Relaxed structures: AgNCO

In AgNCO, one Ag atom in 8 was replaced by Al, As or Ru. All runs used one cell of 32 atoms, in which the atoms and the lattice relaxed.

As substituting for Ag in AgNCO (P21/m), 1 in 8, spin-polarized, relaxed in r2SCAN+rVV10:
32
Lattice="-0.2295 6.2099 5.7841 0.0555 -6.1795 5.7557 6.3426 -0.1364 5.6761" pbc="T T T"
C 0.923 -1.396 2.368
O 1.377 -1.32 3.459
N 2.773 1.57 4.456
Ag 2.791 -3.21 5.674
Ag 3.128 -0.061 5.723
As -0.016 -3.082 5.763
Ag -0.158 3.113 5.777
Ag -0.073 -0.028 5.882
N 3.483 -1.692 6.99
N 0.234 4.738 7.045
N 0.292 -1.556 7.301
O 1.743 1.52 7.806
O 1.825 -4.602 8.048
O 4.879 1.199 7.987
C 3.989 -1.693 8.078
C 3.888 4.631 8.305
C 0.82 -1.593 8.38
C 2.139 1.457 8.925
C 2.322 -4.607 9.124
C 5.333 1.274 9.078
O 4.486 -1.699 9.154
O 4.283 4.568 9.424
O 1.322 -1.64 9.452
N 6.019 -4.745 9.901
N 2.541 1.401 10.053
N 5.792 1.351 10.185
Ag 3.52 -3.091 11.527
Ag 3.041 -0.045 11.493
N 3.541 -1.492 12.933
O 4.759 1.549 13.534
C 5.262 1.502 14.606
Ag 6.155 -0.063 17.103

As substituting for Ag in AgNCO (P21/m), 1 in 8, spin-polarized, relaxed in rVV10:
32
Lattice="-0.2954 6.4446 5.8247 -0.0714 -6.4257 5.8039 6.3512 -0.1136 5.614" pbc="T T T"
C 0.837 -1.449 2.34
O 1.307 -1.376 3.436
N 2.834 1.617 4.442
Ag 2.742 -3.316 5.684
Ag 3.084 -0.052 5.714
As -0.127 -3.208 5.809
Ag -0.239 3.227 5.819
Ag -0.162 -0.047 5.946
N 3.334 -1.721 6.987
N 0.058 4.921 7.055
N 0.116 -1.618 7.357
O 1.671 1.586 7.859
O 4.861 1.272 7.992
O 1.698 -4.797 8.087
C 3.876 -1.726 8.07
C 3.8 4.81 8.267
C 0.668 -1.663 8.435
C 2.073 1.53 8.986
O 4.398 -1.732 9.145
C 5.33 1.345 9.088
C 2.221 -4.804 9.162
O 4.201 4.755 9.394
O 1.188 -1.728 9.51
N 5.981 -4.912 9.875
N 2.489 1.488 10.121
N 5.814 1.419 10.198
Ag 3.354 -3.214 11.548
Ag 2.9 -0.043 11.528
N 3.312 -1.573 12.935
O 4.613 1.642 13.547
C 5.133 1.578 14.622
Ag 5.963 -0.038 17.111

Ru substituting for Ag in AgNCO (P21/m), 1 in 8, spin-polarized, relaxed in r2SCAN+rVV10:
32
Lattice="0.0504 6.1261 5.8135 0.3807 -5.8899 5.5639 6.7199 -0.0563 5.9444" pbc="T T T"
C 1.08 -1.533 2.424
O 1.481 -1.565 3.545
N 2.78 1.575 4.563
Ag 0.449 -5.796 5.568
Ru 0.298 -2.886 5.626
Ag 3.371 -2.988 5.744
Ag 3.468 0.031 5.817
Ag 0.133 3.122 5.751
N 0.893 -1.506 7.055
N 4.155 -1.513 7.07
N 0.752 4.63 7.102
O 2.315 -4.46 7.902
O 2.141 1.58 7.91
O 5.454 1.626 8.088
C 1.321 -1.379 8.166
C 4.566 -1.437 8.193
C 4.417 4.597 8.428
C 2.75 -4.391 9.004
C 2.569 1.591 9.019
C 5.855 1.595 9.21
O 5.001 -1.368 9.295
O 1.76 -1.248 9.263
O 4.845 4.608 9.537
N 6.424 -4.322 10.142
N 2.976 1.607 10.145
N 6.233 1.558 10.344
Ag 3.945 -2.84 11.453
Ag 3.683 0.149 11.505
Ag 6.867 -0.032 11.628
N 4.391 -1.309 12.866
O 5.606 1.546 13.747
C 6.045 1.677 14.844

Ru substituting for Ag in AgNCO (P21/m), 1 in 8, spin-polarized, relaxed in rVV10:
32
Lattice="-0.1677 6.3162 5.9148 0.2862 -6.0896 5.6653 6.6895 -0.1265 5.8683" pbc="T T T"
C 0.974 -1.561 2.421
O 1.407 -1.592 3.541
N 2.867 1.597 4.556
Ag 0.377 -5.918 5.705
Ag 3.24 -3.146 5.74
Ru 0.173 -2.988 5.728
Ag 3.374 -0.007 5.829
Ag -0.054 3.215 5.852
N 3.882 -1.61 7.102
N 0.594 -1.62 7.196
N 0.376 4.794 7.207
O 2.193 -4.619 8.019
O 1.949 1.573 7.988
O 5.342 1.579 8.117
C 4.361 -1.542 8.209
C 1.06 -1.459 8.302
C 4.157 4.728 8.483
C 2.674 -4.561 9.114
C 2.424 1.575 9.09
C 5.774 1.548 9.237
O 4.842 -1.484 9.304
O 1.517 -1.295 9.395
O 4.632 4.73 9.585
N 6.441 -4.483 10.128
N 2.899 1.59 10.2
N 6.205 1.509 10.366
Ag 3.795 -2.957 11.584
Ag 6.658 -0.185 11.619
Ag 3.434 0.107 11.619
N 3.968 -1.376 13.039
O 5.351 1.509 13.844
C 5.807 1.673 14.936
